Computed properties of ZrTa2TiSi2 (Cm)

ZrTa2TiSi2 was built from ZrTa2MoSi2 (Cm; itself made from Ta2Si by substitution) by replacing Mo by Ti.

Method
r2SCAN: meta-GGA DFT (our DFT code), gave the structure
PBEsol: plane-wave DFT (our DFT code), relaxed for itself

Computing times, on virtual CPUs of a shared AMD EPYC server
Method | k-points | One run
r2SCAN (our DFT code) | 9×9×8 | 2.4 min on 1 CPU
PBEsol (our DFT code) | 9×9×8 | 86 s on 1 CPU
mBEEF (VASP) | 9×9×8 | not given
r2SCAN+SOC (our DFT code) | 9×9×8 | 3.3 min on 2 CPUs
HSEsol (our DFT code) | 7×7×7 | 92 s on 4 CPUs
HSE06 (our DFT code) | 7×7×7 | 61 s on 4 CPUs
One run is the wall time to compute the 6-atom cell from scratch, at fixed geometry with those k-points, plus any analysis of its bands, orbitals and charges, which differs between methods.

In a related crystal, the Drude plasma energy (mean over directions) still moved with a finer grid through the Fermi surface. The plasma energy is the unscreened one, from the bands' slopes on the Fermi surface, which was sampled on a fine grid of its own, and not on the k-mesh. It is not the plasmon's energy, which is shifted by transitions between bands. Among metals that have been measured, Drude fits to optical data mostly come within 10% of such values for simple and noble metals. They are up to about 40% lower for transition metals and their compounds, and lower still for strongly correlated ones. The mean over directions is a root mean square. Spin-orbit coupling can matter with Ta: in tests on metals with 5d elements, it lowered the plasma energy by 5% typically and 17% at most. The resistivity is only the part that phonons cause in a perfect, ordered crystal, by the Boltzmann equation with harmonic phonons and no thermal expansion. In tests, half of 74 compounds measured 1.1 to 2 times r2SCAN's value, or 1.2 to 2.1 times PBEsol's, in part from their defects. A quarter measured more, carbides often several times as much, and a few about a third less than was computed. Spin-orbit coupling is left out, and can matter with Ta: in tests with Ta, W, Re, Ir and Pt, leaving it out put the resistivity 4 to 36% low. The mean over directions is the inverse of the mean conductivity, and is near a polycrystal's value.

Structure
Monoclinic, Cm (No. 8), with a = 8.795 Å, b = 5.086 Å, c = 6.254 Å, β = 134.6°
Si 4b (0.001, 0.250, 0.998)
Zr 2a (0.156, 0, 0.500)
Ti 2a (0.662, 0, 0.823)
Ta 2a (0.837, 0, 0.498), 2a (0.342, 0, 0.184)

Properties
Formation energy (eV/atom): r2SCAN gives −0.665, PBEsol gives −0.679
Volume per atom (Å³): r2SCAN gives 16.60, PBEsol gives 16.30
Resistivity from phonons at 300 K (mean over directions), in μΩ cm: r2SCAN gives 29.6, PBEsol gives 28.9
Drude plasma energy (mean over directions), in eV: r2SCAN gives 3.87, PBEsol gives 3.84

It has no band gap in r2SCAN, and the states at the Fermi level are mainly Ta d and Ti d. It has none in HSEsol or HSE06 either.

Stability
At 0 K, r2SCAN finds no imaginary vibration in a supercell of 48 atoms.